Computed properties of Ba2SH2 (P-3m1)

The starting structure is a calculated one from the Alexandria database (agm003404460).

Method
We optimised the atoms and lattice with plane-wave HSE06 in VASP, keeping the symmetry. We then ran RPA@r2SCAN (VASP) on the result. For comparison we relaxed it with r2SCAN (VASP) and the machine-learned potential PET-OMAD-S.

Computing times, on virtual CPUs of a shared Intel Xeon server
Method | k-points | One run
HSE06 (VASP) | 5×5×3 | not given
r2SCAN (VASP) | 7×7×4 | not given
rSCAN (Quantum ESPRESSO) | 7×7×4 | 2.8 min on 1 CPU
SCAN+rVV10 (VASP) | 7×7×4 | not given
r2SCANh (VASP) | 4×4×2 | not given
RPA@r2SCAN (VASP) | n/a | not given
HSE06+BSE (VASP) | 8×8×4 | not given
PET-OMAD-S | n/a | under 1 s on 1 CPU
One run is the wall time to compute the 5-atom cell from scratch, at fixed geometry with those k-points, plus any analysis of its bands, orbitals and charges, which differs between methods. Semilocal runs correct the energies, forces and stresses of HSE06 (VASP) for a coarse k-mesh, and a single run's time leaves them out. The time of a method with +BSE in its name includes its semilocal bands and screening, but not the run whose gap it borrows. The RPA's time for a cell covers about twenty starts of its program, on the primitive cell and several k-meshes, which count as one run.

The formation energy's elemental references include the S8 molecule. The RPA's numerical error is about 5 meV per atom in a crystal with a clear gap and 15 in one without, or at times three times that, so it doesn't resolve smaller differences.

Structure
The crystal is trigonal (P-3m1). Its primitive cell in extended XYZ format, in Å:
5
Lattice="4.5018 0 0 -2.2509 3.8987 0 0 0 7.3187" pbc="T T T"
H 0 2.599 4.544
H 2.251 1.3 2.775
S 0 0 0
Ba 0 2.599 1.836
Ba 2.251 1.3 5.483

Ba has 4 H at 2.71 to 2.76 and 3 S at 3.18 Å.

Properties
Property | Method and value
Band gap (eV) | HSE06 gives 3.07, r2SCAN gives 2.44
Formation energy (eV/atom) | HSE06 gives −1.255, r2SCAN gives −1.333, RPA@r2SCAN gives −1.351, PET-OMAD-S gives −1.144
Volume per atom (Å³) | HSE06 gives 25.69, r2SCAN gives 25.88, PET-OMAD-S gives 24.90
Bulk modulus (GPa) | PET-OMAD-S gives 36
Harmonic-mean electron mass (m_e) | r2SCAN gives 0.698
Harmonic-mean hole mass (m_e) | r2SCAN gives 0.72
Shear modulus (GPa) | PET-OMAD-S gives 17

In HSE06 the gap is indirect; the valence edge is mainly S p and H s. Excitons were added by the Bethe-Salpeter equation (HSE06+BSE, in VASP), on r2SCAN bands moved rigidly to the gap of HSE06. In tests, such excitons' binding energies lay 10 to 90% above those of published calculations. The ions are held still. In a polar crystal their screening weakens the real binding, at times severalfold if it is well under 1 eV. The equation's k-mesh and limited bands can put its refractive index 5% off, or 10% near the absorption edge. HSE06's gap is often 1 to 3 eV too narrow in a wide-gap crystal, and about 1 eV in a thin film, which puts the excitons too low by as much, and an index up to 15% too high. In HSE06+BSE, the lowest direct exciton's binding energy is 0.55 eV, the lowest bright exciton's energy is 2.87 eV and the mean refractive index at 589 nm is 2.31. The binding energy counts from the smallest direct gap, and that exciton is bright.

Stability
At 0 K, PBEsol in the program Quantum ESPRESSO finds no imaginary vibration at the zone centre.